Relaxed structures: Fe13Ga3

In Fe13Ga3, one Ga atom in 6 (next to 12 Fe and 2 Ga) was replaced by Zn, Ge or Cd. All runs used one cell of 32 atoms, in which the atoms and the lattice relaxed.

Zn substituting for Ga (next to 12 Fe and 2 Ga) in Fe13Ga3 (Amm2), 1 in 6, spin-polarized, relaxed in r2SCAN:
32
Lattice="0 -5.6964 0 8.19 0 0 0 0 8.3011" pbc="T T T"
Fe 2.023 -4.276 0.036
Fe 6.167 -4.276 0.036
Fe 2.023 -1.42 0.036
Fe 6.167 -1.42 0.036
Fe 0 0 0.002
Fe 0 -2.848 0.098
Fe 4.095 -4.296 1.882
Fe 4.095 -1.401 1.882
Fe 0 -4.357 2.126
Ga 2.007 -2.848 2.138
Ga 6.183 -2.848 2.138
Fe 0 -1.34 2.126
Fe 2.068 0 2.092
Fe 6.122 0 2.092
Zn 4.095 0 3.92
Fe 4.095 -2.848 3.983
Fe 2.027 -4.27 4.186
Fe 6.163 -4.27 4.186
Fe 0 -2.848 4.154
Fe 2.027 -1.426 4.186
Fe 6.163 -1.426 4.186
Fe 0 0 4.248
Fe 4.095 -4.256 6.019
Fe 4.095 -1.44 6.019
Fe 2.075 -2.848 6.245
Fe 6.115 -2.848 6.245
Fe 0 -4.188 6.276
Fe 0 -1.508 6.276
Ga 2.012 0 6.281
Ga 6.178 0 6.281
Ga 4.095 -2.848 8.06
Fe 4.095 0 8.141

Zn substituting for Ga (next to 12 Fe and 2 Ga) in Fe13Ga3 (Amm2), 1 in 6, spin-polarized, relaxed in PBEsol:
32
Lattice="0 -5.6312 0 8.0129 0 0 0 0 8.0628" pbc="T T T"
Fe 1.982 -4.234 0.041
Fe 6.031 -4.234 0.041
Fe 1.982 -1.398 0.041
Fe 6.031 -1.398 0.041
Fe 0 -2.816 0.082
Fe 4.006 -4.23 1.82
Fe 4.006 -1.401 1.82
Fe 2.014 0 2.036
Fe 5.998 0 2.036
Fe 0 -4.304 2.054
Ga 1.966 -2.816 2.068
Ga 6.047 -2.816 2.068
Fe 0 -1.328 2.054
Zn 4.006 0 3.811
Fe 4.006 -2.816 3.89
Fe 0 -2.816 4.028
Fe 1.985 -4.212 4.073
Fe 6.028 -4.212 4.073
Fe 1.985 -1.419 4.073
Fe 6.028 -1.419 4.073
Fe 0 0 4.113
Fe 4.006 -4.212 5.85
Fe 4.006 -1.419 5.85
Fe 0 -4.146 6.086
Fe 2.012 -2.816 6.066
Fe 6.001 -2.816 6.066
Fe 0 -1.485 6.086
Ga 1.974 0 6.094
Ga 6.039 0 6.094
Ga 4.006 -2.816 7.843
Fe 4.006 0 7.929
Fe 0 0 8.059

Ge substituting for Ga (next to 12 Fe and 2 Ga) in Fe13Ga3 (Amm2), 1 in 6, spin-polarized, relaxed in r2SCAN:
32
Lattice="0 -5.7183 0 8.1756 0 0 0 0 8.2926" pbc="T T T"
Fe 0 0 0.022
Fe 2.028 -4.29 0.053
Fe 6.148 -4.29 0.053
Fe 0 -2.859 0.129
Fe 2.028 -1.429 0.053
Fe 6.148 -1.429 0.053
Fe 4.088 -4.295 1.814
Fe 4.088 -1.423 1.814
Fe 0 -4.386 2.148
Ga 1.994 -2.859 2.148
Ga 6.182 -2.859 2.148
Fe 0 -1.333 2.148
Fe 2.071 0 2.097
Fe 6.105 0 2.097
Ge 4.088 0 3.847
Fe 4.088 -2.859 3.951
Fe 2.031 -4.287 4.2
Fe 6.145 -4.287 4.2
Fe 0 -2.859 4.166
Fe 2.031 -1.432 4.2
Fe 6.145 -1.432 4.2
Fe 0 0 4.276
Fe 4.088 -4.287 5.956
Fe 4.088 -1.432 5.956
Fe 2.069 -2.859 6.241
Fe 6.106 -2.859 6.241
Fe 0 -4.19 6.293
Fe 0 -1.529 6.293
Ga 1.987 0 6.305
Ga 6.189 0 6.305
Ga 4.088 -2.859 7.992
Fe 4.088 0 8.094

Ge substituting for Ga (next to 12 Fe and 2 Ga) in Fe13Ga3 (Amm2), 1 in 6, spin-polarized, relaxed in PBEsol:
32
Lattice="0 -5.6255 0 8.0129 0 0 0 0 8.0453" pbc="T T T"
Fe 1.984 -4.223 0.041
Fe 6.029 -4.223 0.041
Fe 1.984 -1.402 0.041
Fe 6.029 -1.402 0.041
Fe 0 -2.813 0.077
Fe 4.006 -4.201 1.834
Fe 4.006 -1.424 1.834
Fe 0 -4.299 2.045
Fe 0 -1.326 2.045
Fe 2.013 0 2.022
Fe 6 0 2.022
Ga 1.957 -2.813 2.065
Ga 6.056 -2.813 2.065
Ge 4.006 0 3.794
Fe 4.006 -2.813 3.904
Fe 0 -2.813 4.017
Fe 1.991 -4.221 4.06
Fe 6.022 -4.221 4.06
Fe 1.991 -1.405 4.06
Fe 6.022 -1.405 4.06
Fe 0 0 4.099
Fe 4.006 -4.26 5.836
Fe 4.006 -1.366 5.836
Fe 2.022 -2.813 6.046
Fe 5.991 -2.813 6.046
Fe 0 -4.133 6.067
Fe 0 -1.493 6.067
Ga 1.943 0 6.095
Ga 6.07 0 6.095
Ga 4.006 -2.813 7.813
Fe 4.006 0 7.926
Fe 0 0 8.04

Cd substituting for Ga (next to 12 Fe and 2 Ga) in Fe13Ga3 (Amm2), 1 in 6, spin-polarized, relaxed in r2SCAN:
32
Lattice="0 -5.7255 0 8.2398 0 0 0 0 8.3604" pbc="T T T"
Fe 2.03 -4.304 0.034
Fe 6.21 -4.304 0.034
Fe 2.03 -1.422 0.034
Fe 6.21 -1.422 0.034
Fe 0 -2.863 0.095
Fe 4.12 -4.303 1.837
Fe 4.12 -1.422 1.837
Fe 0 -4.38 2.129
Ga 2.022 -2.863 2.146
Ga 6.218 -2.863 2.146
Fe 0 -1.346 2.129
Fe 2.059 0 2.088
Fe 6.18 0 2.088
Fe 4.12 -2.863 4.018
Cd 4.12 0 3.97
Fe 1.984 -4.256 4.228
Fe 6.256 -4.256 4.228
Fe 0 -2.863 4.183
Fe 1.984 -1.469 4.228
Fe 6.256 -1.469 4.228
Fe 0 0 4.281
Fe 4.12 -4.241 6.112
Fe 4.12 -1.484 6.112
Fe 0 -4.216 6.33
Fe 2.075 -2.863 6.301
Fe 6.164 -2.863 6.301
Fe 0 -1.51 6.33
Ga 2.035 0 6.32
Ga 6.205 0 6.32
Ga 4.12 -2.863 8.133
Fe 4.12 0 8.193
Fe 0 0 8.357

Cd substituting for Ga (next to 12 Fe and 2 Ga) in Fe13Ga3 (Amm2), 1 in 6, spin-polarized, relaxed in PBEsol:
32
Lattice="0 -5.6319 0 8.0797 0 0 0 0 8.1443" pbc="T T T"
Fe 1.993 -4.238 0.042
Fe 6.086 -4.238 0.042
Fe 1.993 -1.394 0.042
Fe 6.086 -1.394 0.042
Fe 0 -2.816 0.085
Fe 4.04 -4.206 1.767
Fe 4.04 -1.426 1.767
Fe 2.006 0 2.041
Fe 6.074 0 2.041
Fe 0 -4.299 2.071
Ga 1.984 -2.816 2.084
Ga 6.096 -2.816 2.084
Fe 0 -1.332 2.071
Fe 4.04 -2.816 3.93
Cd 4.04 0 3.85
Fe 1.946 -4.176 4.129
Fe 6.133 -4.176 4.129
Fe 0 -2.816 4.074
Fe 1.946 -1.455 4.129
Fe 6.133 -1.455 4.129
Fe 0 0 4.157
Fe 4.04 -4.172 5.951
Fe 4.04 -1.46 5.951
Fe 2.014 -2.816 6.143
Fe 6.066 -2.816 6.143
Fe 0 -4.152 6.157
Fe 0 -1.48 6.157
Ga 1.999 0 6.156
Ga 6.081 0 6.156
Ga 4.04 -2.816 7.922
Fe 4.04 0 7.995
Fe 0 0 8.14
